Hexagonal NdNiAs from first principles

The starting structure is Materials Project mp-1209847.

Method
VASP relaxed the atoms and the lattice in PBE, with PBE PAW potentials (Ni_pv, As, Nd_3), a 520 eV cutoff, Gaussian smearing of 0.1 eV and 8×8×2 k-points along the computed cell's own vectors. The spins are collinear and spin–orbit coupling is left out, so no moment has an orbital part. An atom's moment is the part within a sphere round it, so the atoms' moments needn't add up to the cell's.

Computing times, on virtual CPUs of a shared server
Method | k-points | Work | Runs | Total CPU time
PBE (VASP) | 8×8×2 | 1 cell of 12 atoms, relaxed | 6 | 8.3 h
A total includes any relaxation, mostly from another method's geometry, and further runs for band edges, spin states, other properties or references, whose cells and meshes can differ.

The 4f electrons of Nd are frozen in the core, as in Nd³⁺, so no computed moment includes theirs. By Hund's rules the free ion has 3.27 μB, from spin and orbit together, and a crystal's field can lower that. The PBE formation energy is against the pure elements, each relaxed by the same method, and has no fitted corrections. In a test on known compounds, such values lay typically 0.05 eV per atom from measured enthalpies, and over 0.18 in one case of ten. It doesn't show whether the crystal is stable against other compounds.

Results
Property | Method and value
Net spin moment of the 12-atom cell, without the 4f electrons of Nd | PBE gives 0.00 μB
Formation energy | PBE gives −1.032 eV/atom
Volume | PBE gives 19.80 Å³ per atom

In PBE the state given has no atom with a moment of 0.1 μB or more, and no gap or one of under 0.1 eV. Its spins started with sizes of 1.5 μB on Ni. The crystal was first relaxed from a start with parallel spins, and two other patterns of signs were then tried at that geometry. Both ended with much the same moments as the first. An order that wasn't tried may lie lower. The relaxation kept the symmetry of the atoms and their starting spins. Any distortions of under 0.02 Å were then averaged out.

Structure
The crystal is hexagonal (P63/mmc). Its 12-atom cell in fractional coordinates:
a, b, c = 4.125, 4.125, 16.13 Å; α, β, γ = 90°, 90°, 120°
Ni 0.6667 0.3333 0.6277
Ni 0.3333 0.6667 0.3723
Ni 0.3333 0.6667 0.1277
Ni 0.6667 0.3333 0.8723
As 0.6667 0.3333 0.1235
As 0.3333 0.6667 0.8765
As 0.3333 0.6667 0.6235
As 0.6667 0.3333 0.3765
Nd 0 0 0.75
Nd 0 0 0.25
Nd 0 0 0.5
Nd 0 0 0

Spin moments in μB, without the 4f electrons of Nd, in the same order of atoms:
PBE: 0.00 0.00 0.00 0.00 0.00 0.00 0.00 0.00 0.00 0.00 0.00 0.00